Crystal record: K2Bi2Mn2O7 (P-3m1)

The starting structure is that of K2Sb2Al2O7 (P-3m1), with Al replaced by Mn, and Sb replaced by Bi.

VASP relaxed the atoms and the lattice in PBE+U, with PBE PAW potentials (O, K_sv, Mn_pv, Bi), a 520 eV cutoff, Gaussian smearing of 0.05 eV, U = 3.9 eV on Mn d and 4×4×3 k-points along the computed cell's own vectors. r2SCAN was run once at that geometry, with no U, from the same starting spins. The spins are collinear and spin–orbit coupling is left out, so no moment has an orbital part. An atom's moment is the part within a sphere round it, so the atoms' moments needn't add up to the cell's. In a test, such moments on V to Ni lay typically 0.2 to 0.4 μB from measured ordered moments. In a test, a search of spin orders like the one below ended with antiparallel spins for three in four known antiferromagnets, and with parallel ones for seven in eight ferromagnets.

Computing times, on virtual CPUs of a shared Intel Xeon server
Method | k-points | Work | Runs | Total CPU time
PBE+U (VASP) | 4×4×3 | 1 cell of 13 atoms, relaxed | 7 | 9.3 h
r2SCAN (VASP) | 4×4×3 | 1 cell of 13 atoms, fixed geometry | 1 | 13 min
A total includes any relaxation, mostly from another method's geometry, and further runs for band edges, spin states, other properties or references, whose cells and meshes can differ.

A machine-learned potential finds that the relaxed structure, once disturbed, distorts and gains about 52 meV per atom or more. In a metal, r2SCAN tends to overstate moments. The PBE+U formation energy is against the pure elements, each relaxed by the same method but with no U on Mn. It includes the fitted corrections of Wang et al. (2021) that the Materials Project uses: −0.687 eV for each O and −1.668 eV for each Mn. In a test on known compounds, such values lay typically 0.05 eV per atom from measured enthalpies, and over 0.18 in one case of ten. It doesn't show whether the crystal is stable against other compounds.

The crystal is trigonal, P-3m1 (No. 164), with a = 6.120 Å, c = 8.347 Å. These and the sites are of the conventional cell, and the computed one has 13 atoms.

Element | Site | Position | Spin moment in PBE+U (μB) | Spin moment in r2SCAN (μB)
O | 6i | 0.3455, 0.1728, 0.2981 | −0.04 | 0.01
O | 1a | 0, 0, 0 | −0.18 | −0.06
K | 2d | 1/3, 2/3, 0.4166 | 0.00 | 0.00
Mn | 2c | 0, 0, 0.2233 | 3.98 | 3.73
Bi | 2d | 2/3, 1/3, 0.1535 | 0.06 | 0.06

Net spin moment of the 13-atom cell: PBE+U gives 8.00 μB, r2SCAN gives 8.00 μB
Formation energy: PBE+U gives −1.708 eV/atom
Volume: PBE+U gives 20.83 Å³ per atom

In PBE+U the state given has parallel spins, and no gap or one of under 0.1 eV. Its spins started with sizes of 5 μB on Mn. The crystal was first relaxed from a start with parallel spins, and two other patterns of signs were then tried at that geometry. The first state is the one given. The nearest other had antiparallel spins that cancel, and lay 52 meV per atom of Mn above it. An order that wasn't tried may lie lower. The relaxation kept the symmetry of the atoms and their starting spins. Any distortions of under 0.02 Å were then averaged out.